Relaxed structures: TbPd2Ge2

Films of TbPd2Ge2 with (100) faces were cut to different thicknesses. Each has the bulk's composition, and bare surfaces. The in-plane lattice was held at the bulk's, and all atoms relaxed.

TbPd2Ge2 (I4/mmm), spin-polarized, relaxed in PBEsol:
{"group": "I4/mmm", "cell": {"a": 4.211, "c": 10.093}, "sites": [["Ge", "4e", 0, 0, 0.3803], ["Pd", "4d", 0, 0.5, 0.25], ["Tb", "2a", 0, 0, 0]]}

TbPd2Ge2 (I4/mmm), spin-polarized, relaxed in r2SCAN:
{"group": "I4/mmm", "cell": {"a": 4.253, "c": 10.12}, "sites": [["Ge", "4e", 0, 0, 0.3802], ["Pd", "4d", 0, 0.5, 0.25], ["Tb", "2a", 0, 0, 0]]}

The (100) surface of TbPd2Ge2 (I4/mmm), 4.2 Å film, spin-polarized, relaxed in PBEsol:
10
Lattice="10.0925 0 0 0 4.2108 0 0 0 15.1056" pbc="T T F"
Ge 1.335 2.105 6.205
Ge 8.758 2.105 6.205
Pd 2.495 0 6.659
Pd 7.598 0 6.659
Tb 5.046 2.105 7.089
Tb 0 0 8.016
Pd 2.551 2.105 8.447
Pd 7.541 2.105 8.447
Ge 3.711 0 8.9
Ge 6.381 0 8.9

The (100) surface of TbPd2Ge2 (I4/mmm), 4.2 Å film, spin-polarized, relaxed in r2SCAN:
10
Lattice="10.1163 0 0 0 4.2525 0 0 0 15.1056" pbc="T T F"
Ge 1.335 2.126 6.206
Ge 8.782 2.126 6.206
Pd 2.49 0 6.658
Pd 7.626 0 6.658
Tb 5.058 2.126 7.088
Tb 0 0 8.017
Pd 2.568 2.126 8.448
Pd 7.549 2.126 8.448
Ge 3.723 0 8.9
Ge 6.393 0 8.9

The (100) surface of TbPd2Ge2 (I4/mmm), 8.4 Å film, spin-polarized, relaxed in PBEsol:
20
Lattice="10.0925 0 0 0 4.2108 0 0 0 19.3168" pbc="T T F"
Ge 1.292 2.105 6.265
Ge 8.801 2.105 6.265
Pd 2.442 0 6.645
Pd 7.65 0 6.645
Tb 5.046 2.105 6.781
Tb 0 0 8.475
Pd 2.475 2.105 8.533
Pd 7.618 2.105 8.533
Ge 3.822 0 8.667
Ge 6.27 0 8.667
Ge 1.224 2.105 10.65
Ge 8.868 2.105 10.65
Pd 2.572 0 10.784
Pd 7.521 0 10.784
Tb 5.046 2.105 10.842
Tb 0 0 12.536
Pd 2.604 2.105 12.672
Pd 7.489 2.105 12.672
Ge 3.754 0 13.052
Ge 6.338 0 13.052

The (100) surface of TbPd2Ge2 (I4/mmm), 8.4 Å film, spin-polarized, relaxed in r2SCAN:
20
Lattice="10.1163 0 0 0 4.2525 0 0 0 19.3168" pbc="T T F"
Ge 1.293 2.126 6.237
Ge 8.823 2.126 6.237
Pd 2.45 0 6.616
Pd 7.666 0 6.616
Tb 5.058 2.126 6.778
Tb 0 0 8.448
Pd 2.476 2.126 8.518
Pd 7.64 2.126 8.518
Ge 3.827 0 8.655
Ge 6.29 0 8.655
Ge 1.231 2.126 10.662
Ge 8.885 2.126 10.662
Pd 2.582 0 10.798
Pd 7.534 0 10.798
Tb 5.058 2.126 10.868
Tb 0 0 12.539
Pd 2.608 2.126 12.701
Pd 7.508 2.126 12.701
Ge 3.765 0 13.08
Ge 6.352 0 13.08
